Computed properties of WIrCu (P4/nmm)

WIrCu was modelled from RuIrCu (P4/nmm) by replacing Ru by W.

We optimised the atoms and lattice with plane-wave r2SCAN in our DFT code, keeping the symmetry. For comparison we relaxed it with PBEsol (our DFT code).

Computing times, on virtual CPUs of a shared AMD EPYC server
Method | k-points | One run
r2SCAN (our DFT code) | 15×15×4 | 48 s on 1 CPU
PBEsol (our DFT code) | 15×15×4 | 36 s on 1 CPU
OFR2 (VASP) | 15×15×4 | not given
rSCAN (GPAW) | 15×15×4 | not given
HSE06 (our DFT code) | 12×12×3 | 56 s on 6 CPUs
HISS+SOC (our DFT code) | 12×12×3 | 2.6 min on 16 CPUs
One run is the wall time to compute the 6-atom cell from scratch, at fixed geometry with those k-points, plus any analysis of its bands, orbitals and charges, which differs between methods.

The plasma energy is the unscreened one, from the bands' slopes on the Fermi surface, which was sampled on a fine grid of its own, and not on the k-mesh. It is not the plasmon's energy, which is shifted by transitions between bands. Among metals that have been measured, Drude fits to optical data mostly come within 10% of such values for simple and noble metals. They are up to about 40% lower for transition metals and their compounds, and lower still for strongly correlated ones. The mean over directions is a root mean square, and can be far from the value in any one direction: here the values in the basal plane and along c differ by a factor of up to 1.5. Spin-orbit coupling can matter with Ir and W: in tests on metals with 5d elements, it lowered the plasma energy by 5% typically and 17% at most. The resistivity is only the part that phonons cause in a perfect, ordered crystal, by the Boltzmann equation with harmonic phonons and no thermal expansion. In tests, half of 74 compounds measured 1.1 to 2 times r2SCAN's value, or 1.2 to 2.1 times PBEsol's, in part from their defects. A quarter measured more, carbides often several times as much, and a few about a third less than was computed. Spin-orbit coupling is left out, and can matter with Ir or W: in tests with Ta, W, Re, Ir and Pt, leaving it out put the resistivity 4 to 36% low. The mean over directions is the inverse of the mean conductivity, and is near a polycrystal's value.

Property | r2SCAN | PBEsol
Formation energy (eV/atom) | −0.021 | −0.023
Volume per atom (Å³) | 13.93 | 13.77
Resistivity from phonons at 300 K (mean over directions), in μΩ cm | 16.1 | 14.5
Drude plasma energy (mean over directions), in eV | 5.87 | 5.88

It has no band gap in r2SCAN, and the states at the Fermi level are mainly Ir d and W d. It has none in HSE06 or HISS+SOC either.

At 0 K, r2SCAN finds no imaginary vibration in a supercell of 300 atoms.

The crystal is tetragonal (P4/nmm). Its primitive cell in fractional coordinates:
a, b, c = 2.776, 2.776, 10.844 Å; α, β, γ = 90°, 90°, 90°
Cu 0.5 0 0.4322
Cu 0 0.5 0.5678
W 0.5 0 0.0999
W 0 0.5 0.9001
Ir 0.5 0 0.7315
Ir 0 0.5 0.2685